Relaxed structures: Li4TiO4

Shear strain was applied to Li4TiO4 between [001] and [010]. The strain is the decrease of the right angle between them, in hundredths of a radian. Indices refer to the conventional cell of the ordered crystal (Cmcm). Only the atoms relaxed in the strained cells.

Li4TiO4 (Cmcm), +2.25% shear strain between [001] and [010], relaxed in PBEsol (VASP):
{"group": "C2/m", "cell": {"a": 7.377, "b": 7.891, "c": 6.109, "beta": 91.29}, "sites": [["Li", "4g", 0, 0.1589, 0], ["Li", "4h", 0, 0.1593, 0.5], ["Li", "8j", 0.2304, 0.3535, 0.7489], ["O", "4i", 0.2021, 0, 0.5], ["O", "4i", 0.2036, 0, 0.9971], ["O", "8j", 0.0315, 0.3019, 0.2501], ["Ti", "4i", 0.1591, 0.5, 0.2489]]}

Li4TiO4 (Cmcm), +4.5% shear strain between [001] and [010], relaxed in PBEsol (VASP):
{"group": "C2/m", "cell": {"a": 7.378, "b": 7.891, "c": 6.11, "beta": 92.58}, "sites": [["Li", "4g", 0, 0.1587, 0], ["Li", "4h", 0, 0.1594, 0.5], ["Li", "8j", 0.2303, 0.3535, 0.7478], ["O", "4i", 0.2013, 0, 0.4984], ["O", "4i", 0.2042, 0, 0.9957], ["O", "8j", 0.0316, 0.302, 0.2503], ["Ti", "4i", 0.1591, 0.5, 0.2478]]}

Li4TiO4 (Cmcm), +6.75% shear strain between [001] and [010], relaxed in PBEsol (VASP):
{"group": "C2/m", "cell": {"a": 7.38, "b": 7.891, "c": 6.112, "beta": 93.87}, "sites": [["Li", "4g", 0, 0.1584, 0], ["Li", "4h", 0, 0.1595, 0.5], ["Li", "8j", 0.2299, 0.3536, 0.7468], ["O", "4i", 0.2003, 0, 0.4969], ["O", "4i", 0.2048, 0, 0.9942], ["O", "8j", 0.0318, 0.302, 0.2504], ["Ti", "4i", 0.1592, 0.5, 0.2467]]}
